Relaxed structures: Y3PtAg2

In Y3PtAg2, a fraction x of the Pt atoms was replaced by Pd. Every composition used one cell of 12 atoms with 2 of these sites, and the atoms and the lattice relaxed.

Y3PtAg2 (P4/mmm), relaxed in r2SCAN (VASP):
{"group": "P4/mmm", "cell": {"a": 3.567, "c": 10.795}, "sites": [["Ag", "2h", 0.5, 0.5, 0.1692], ["Pt", "1d", 0.5, 0.5, 0.5], ["Y", "1a", 0, 0, 0], ["Y", "2g", 0, 0, 0.3455]]}

Y3PtAg2 (P4/mmm), relaxed in PBEsol (VASP):
{"group": "P4/mmm", "cell": {"a": 3.529, "c": 10.657}, "sites": [["Ag", "2h", 0.5, 0.5, 0.1693], ["Pt", "1d", 0.5, 0.5, 0.5], ["Y", "1a", 0, 0, 0], ["Y", "2g", 0, 0, 0.345]]}

Y6PdPtAg4 (I4/mmm), relaxed in PBEsol (VASP):
{"group": "I4/mmm", "cell": {"a": 4.991, "c": 21.338}, "sites": [["Ag", "4e", 0, 0, 0.166], ["Ag", "4e", 0, 0, 0.3355], ["Pd", "2b", 0, 0, 0.5], ["Pt", "2a", 0, 0, 0], ["Y", "4d", 0, 0.5, 0.25], ["Y", "8g", 0, 0.5, 0.0781]]}

Y3PdAg2 (P4/mmm), relaxed in r2SCAN (VASP):
{"group": "P4/mmm", "cell": {"a": 3.573, "c": 10.816}, "sites": [["Ag", "2h", 0.5, 0.5, 0.1694], ["Pd", "1d", 0.5, 0.5, 0.5], ["Y", "1a", 0, 0, 0], ["Y", "2g", 0, 0, 0.3426]]}

Y3PdAg2 (P4/mmm), relaxed in PBEsol (VASP):
{"group": "P4/mmm", "cell": {"a": 3.534, "c": 10.671}, "sites": [["Ag", "2h", 0.5, 0.5, 0.1695], ["Pd", "1d", 0.5, 0.5, 0.5], ["Y", "1a", 0, 0, 0], ["Y", "2g", 0, 0, 0.3425]]}
